Crystal record: Tl2PbO3 (Cmcm)

This crystal was modelled from Cs2PbS3 (Cmcm; itself made from Cs2PbO3 by substitution) by replacing S by O, then replacing Cs by Tl.

We optimised the atoms and lattice with plane-wave PBEsol, keeping the symmetry. For comparison we relaxed it with the machine-learned potential MACE-MPA-0 and r2SCAN.

Computing times, on virtual CPUs of a shared Intel Xeon (Granite Rapids) server
Method | k-points | One run
PBEsol | 4×4×4 | 66 s on 1 CPU
r2SCAN | 4×4×4 | 60 s on 1 CPU
MACE-MPA-0 | n/a | under 1 s on 1 CPU
One run is the wall time to compute the 12-atom cell from scratch, at fixed geometry with those k-points, plus any analysis of its bands, orbitals and charges, which differs between methods.

A machine-learned potential finds that this structure, once disturbed, distorts and gains at least 34 meV per atom. Spin-orbit coupling is left out of the properties listed below, though the crystal holds Pb and Tl. In r2SCAN, the conduction edge lies off the points of symmetry and was only roughly located, which at times puts the electron mass 10% or more off. In r2SCAN, the valence edge lies off the points of symmetry and was only roughly located, which at times puts the hole mass 10% or more off.

The crystal is orthorhombic (Cmcm). Its primitive cell in extended XYZ format, in Å:
12
Lattice="5.1845 -3.6525 0 5.1845 3.6525 0 0 0 6.0725" pbc="T T T"
O 5.184 -0.903 1.518
O 5.184 0.903 4.554
O 1.424 0 3.036
O 8.945 0 0
O 1.424 0 0
O 8.945 0 3.036
Tl 3.478 -0.897 4.554
Tl 6.891 -0.897 4.554
Tl 6.891 0.897 1.518
Tl 3.478 0.897 1.518
Pb 5.184 -2.961 1.518
Pb 5.184 2.961 4.554

At 0 K, MACE-MPA-0 finds it unstable, with imaginary vibration at the zone centre (down to 47i cm⁻¹).

Band gap (eV): PBEsol gives 0.00, r2SCAN gives 0.43
Formation energy (eV/atom): PBEsol gives −0.660, MACE-MPA-0 gives −0.820, r2SCAN gives −0.753
Volume per atom (Å³): PBEsol gives 19.17, MACE-MPA-0 gives 20.84, r2SCAN gives 19.55
Harmonic-mean electron mass (m_e): r2SCAN gives 0.155
Harmonic-mean hole mass (m_e): r2SCAN gives 0.30

It has no band gap in PBEsol.